Relaxed structures: SnGe5Se6

One point defect at a time was put into SnGe5Se6: Ge vacancy (site 3 of 3); Se vacancy (site 2 of 4); Se interstitial. The perfect cell has 24 atoms. Its lattice was held, and the atoms relaxed.

A neutral Ge vacancy (site 3 of 3) in SnGe5Se6 (Pm), 24-atom cell, relaxed in PBEsol:
23
Lattice="-3.7499 0 -5.754 4.308 0 -5.6064 0 -11.9336 0" pbc="T T T"
Sn 2.407 -5.967 -8.452
Se 0.298 0 -8.455
Se 0.28 -8.045 -8.358
Se 0.28 -3.889 -8.358
Se -1.946 -9.975 -5.562
Ge 4.227 -8.179 -5.551
Ge 0.219 -7.983 -5.64
Se -1.802 -5.967 -5.631
Se 2.04 -5.967 -5.565
Ge 0.219 -3.95 -5.64
Ge 4.227 -3.754 -5.551
Se -1.946 -1.958 -5.562
Se 2.212 -9.898 -5.504
Se 2.212 -2.035 -5.504
Ge 4.224 0 -5.546
Ge -1.887 -10.089 -2.98
Ge -1.887 -1.845 -2.98
Ge 2.192 -10.056 -2.943
Ge 2.192 -1.877 -2.943
Se 0.002 -8.078 -2.692
Sn 2.077 -5.967 -2.74
Se 0.002 -3.855 -2.692
Se -0.008 0 -2.713

A neutral Se vacancy (site 2 of 4) in SnGe5Se6 (Pm), 24-atom cell, relaxed in PBEsol:
23
Lattice="-3.7499 0 -5.754 4.308 0 -5.6064 0 -11.9336 0" pbc="T T T"
Ge 2.364 -10.039 -8.504
Ge -1.648 -1.961 -8.477
Ge 2.348 -1.954 -8.469
Se 0.243 -8.134 -8.375
Se 0.215 -0.012 -8.314
Sn -1.78 -6.058 -8.217
Se 0.232 -3.889 -8.219
Ge -3.415 -7.518 -6.013
Ge -3.716 -11.882 -5.757
Ge 0.337 -7.975 -5.822
Se 2.224 -6.067 -5.837
Ge 0.197 -11.788 -5.664
Ge 0.355 -3.996 -5.671
Se -1.901 -9.979 -5.561
Ge 4.191 -3.855 -5.607
Se 2.094 -9.959 -5.493
Se -1.94 -2.031 -5.495
Se 2.135 -2.096 -5.39
Sn -1.977 -5.954 -3.056
Ge 2.099 -10.018 -2.843
Se -0.076 -8.13 -2.695
Se -0.073 -3.842 -2.563
Se -0.041 -0.041 -2.633

A neutral Se interstitial in SnGe5Se6 (Pm), 24-atom cell, relaxed in PBEsol:
25
Lattice="-3.7499 0 -5.754 4.308 0 -5.6064 0 -11.9336 0" pbc="T T T"
Ge 0.356 -8.071 -10.991
Se 0.198 -3.688 -9.304
Se 0.145 -11.766 -8.186
Ge 2.309 -10.031 -8.209
Sn -1.733 -5.898 -8.16
Sn 2.264 -5.953 -8.059
Se 0.24 -7.917 -7.936
Se 2.062 -3.06 -6.752
Se -1.969 -2.661 -6.285
Ge 0.012 -4.489 -5.919
Ge -3.251 -0.313 -5.773
Ge 0.009 -11.76 -5.625
Se 2.288 -1.036 -5.554
Ge 0.116 -8.06 -5.292
Se 1.908 -9.998 -5.181
Se -1.965 -9.897 -5.236
Se -2.052 -6.282 -5.135
Se 2.042 -6.274 -5.087
Ge -1.996 -2.082 -3.65
Se 0.07 -3.656 -3.591
Ge 2.07 -1.884 -3.084
Ge 1.959 -10.04 -2.559
Se 0.046 -11.838 -2.502
Se -0.108 -7.931 -2.263
Ge -0.112 -4.484 -0.324
